Relaxed structures: InGaAlAs3

Films of InGaAlAs3 were cut with (010) or (100) faces. Each has the bulk's composition, and bare surfaces. Indices refer to the conventional cell of the ordered crystal (Imm2). On the tetragonal axes of the simpler crystal in which Al and Ga aren't told apart, (010) is of the type {100} and (100) is of the type {100}. The in-plane lattice was held at the bulk's, and all atoms relaxed.

The (100) surface of InGaAlAs3 (Imm2), 8.2 Å film, relaxed in PBEsol (GPAW):
24
Lattice="4.116 0 0 0 17.4403 0 0 0 19.1637" pbc="T T F"
As 0 4.17 6.189
As 0 10.139 6.253
As 0 16.285 6.264
Al 2.058 3.104 7.025
Ga 2.058 9.021 7.022
In 2.058 14.9 6.983
In 0 5.59 8.415
Al 0 11.425 8.358
As 2.058 12.811 8.518
Ga 0 17.375 8.482
As 2.058 7.197 8.637
As 2.058 1.344 8.71
As 0 10.064 10.453
As 0 15.917 10.527
As 0 4.091 10.646
Ga 2.058 8.655 10.682
In 2.058 14.31 10.749
Al 2.058 2.705 10.805
Ga 0 0.301 12.142
Al 0 11.824 12.138
In 0 6.18 12.18
As 2.058 1.419 12.91
As 2.058 7.565 12.9
As 2.058 12.89 12.975
